Relaxed structures: Zr2Rh2Au

Films of Zr2Rh2Au with (100) faces were cut to different thicknesses. Each has the bulk's composition, and bare surfaces. Indices refer to the conventional cell of the ordered crystal (P4/mbm). The in-plane lattice was held at the bulk's, and all atoms relaxed.

Zr2Rh2Au (P4/mbm), relaxed in PBEsol:
{"group": "P4/mbm", "cell": {"a": 7.34, "c": 3.249}, "sites": [["Au", "2b", 0, 0, 0.5], ["Rh", "4h", 0.1346, 0.3654, 0.5], ["Zr", "4g", 0.168, 0.668, 0]]}

Zr2Rh2Au (P4/mbm), relaxed in r2SCAN+SOC:
{"group": "P4/mbm", "cell": {"a": 7.403, "c": 3.263}, "sites": [["Au", "2b", 0, 0, 0.5], ["Rh", "4h", 0.1348, 0.3652, 0.5], ["Zr", "4g", 0.1681, 0.6681, 0]]}

The (100) surface of Zr2Rh2Au (P4/mbm), 3.7 Å film, relaxed in r2SCAN:
5
Lattice="7.429 0 0 0 3.2471 0 0 0 15.4489" pbc="T T F"
Rh 0.758 1.624 6.597
Zr 6.006 0 6.954
Au 3.714 1.624 7.724
Zr 1.423 0 8.494
Rh 6.671 1.624 8.851

The (100) surface of Zr2Rh2Au (P4/mbm), 3.7 Å film, relaxed in PBEsol:
5
Lattice="7.3383 0 0 0 3.2505 0 0 0 15.4489" pbc="T T F"
Rh 0.884 1.625 6.678
Zr 5.965 0 6.896
Au 3.669 1.625 7.724
Zr 1.374 0 8.553
Rh 6.455 1.625 8.77

The (100) surface of Zr2Rh2Au (P4/mbm), 3.7 Å film, relaxed in r2SCAN+SOC:
5
Lattice="7.4024 0 0 0 3.2635 0 0 0 15.4489" pbc="T T F"
Rh 0.761 1.632 6.593
Zr 5.976 0 6.967
Au 3.701 1.632 7.724
Zr 1.427 0 8.482
Rh 6.641 1.632 8.856

The (100) surface of Zr2Rh2Au (P4/mbm), 7.3 Å film, relaxed in r2SCAN:
10
Lattice="7.429 0 0 0 3.2471 0 0 0 19.1121" pbc="T T F"
Rh 0.768 1.624 6.563
Zr 6.049 0 6.816
Au 3.774 1.624 7.613
Zr 1.407 0 8.617
Rh 6.575 1.624 8.839
Rh 2.86 1.624 10.273
Zr 5.121 0 10.495
Au 0.059 1.624 11.499
Zr 2.334 0 12.296
Rh 4.483 1.624 12.549

The (100) surface of Zr2Rh2Au (P4/mbm), 7.3 Å film, relaxed in PBEsol:
10
Lattice="7.3383 0 0 0 3.2505 0 0 0 19.1121" pbc="T T F"
Rh 0.798 1.625 6.61
Zr 5.997 0 6.806
Au 3.728 1.625 7.679
Zr 1.361 0 8.673
Rh 6.461 1.625 8.808
Rh 2.792 1.625 10.304
Zr 5.031 0 10.439
Au 0.059 1.625 11.433
Zr 2.327 0 12.306
Rh 4.467 1.625 12.502

The (100) surface of Zr2Rh2Au (P4/mbm), 7.3 Å film, relaxed in r2SCAN+SOC:
10
Lattice="7.4024 0 0 0 3.2635 0 0 0 19.1121" pbc="T T F"
Rh 0.769 1.632 6.566
Zr 6.021 0 6.817
Au 3.769 1.632 7.645
Zr 1.403 0 8.621
Rh 6.544 1.632 8.831
Rh 2.843 1.632 10.281
Zr 5.104 0 10.491
Au 0.068 1.632 11.467
Zr 2.32 0 12.295
Rh 4.47 1.632 12.546

The (100) surface of Zr2Rh2Au (P4/mbm), 11.0 Å film, relaxed in r2SCAN:
15
Lattice="7.429 0 0 0 3.2471 0 0 0 22.7753" pbc="T T F"
Rh 0.986 1.624 6.366
Zr 6.374 0 6.749
Au 4.186 1.624 7.828
Zr 1.805 0 8.415
Rh 6.961 1.624 8.747
Zr 5.092 0 10.203
Rh 2.716 1.624 10.363
Au 0 1.624 11.388
Rh 4.713 1.624 12.413
Zr 2.337 0 12.573
Rh 0.468 1.624 14.029
Zr 5.624 0 14.361
Au 3.243 1.624 14.948
Zr 1.055 0 16.026
Rh 6.443 1.624 16.409

The (100) surface of Zr2Rh2Au (P4/mbm), 11.0 Å film, relaxed in PBEsol:
15
Lattice="7.3383 0 0 0 3.2505 0 0 0 22.7753" pbc="T T F"
Rh 0.988 1.625 6.449
Zr 6.283 0 6.778
Au 4.1 1.625 7.858
Zr 1.75 0 8.481
Rh 6.834 1.625 8.767
Zr 5.026 0 10.203
Rh 2.669 1.625 10.387
Au 0 1.625 11.388
Rh 4.669 1.625 12.388
Zr 2.312 0 12.573
Rh 0.504 1.625 14.008
Zr 5.589 0 14.294
Au 3.238 1.625 14.917
Zr 1.055 0 15.998
Rh 6.35 1.625 16.327

The (100) surface of Zr2Rh2Au (P4/mbm), 11.0 Å film, relaxed in r2SCAN+SOC:
15
Lattice="7.4024 0 0 0 3.2635 0 0 0 22.7753" pbc="T T F"
Rh 0.991 1.632 6.36
Zr 6.362 0 6.769
Au 4.207 1.632 7.863
Zr 1.837 0 8.397
Rh 6.976 1.632 8.755
Zr 5.094 0 10.215
Rh 2.705 1.632 10.361
Au 0 1.632 11.388
Rh 4.697 1.632 12.415
Zr 2.308 0 12.56
Rh 0.426 1.632 14.021
Zr 5.565 0 14.379
Au 3.195 1.632 14.912
Zr 1.041 0 16.007
Rh 6.411 1.632 16.415
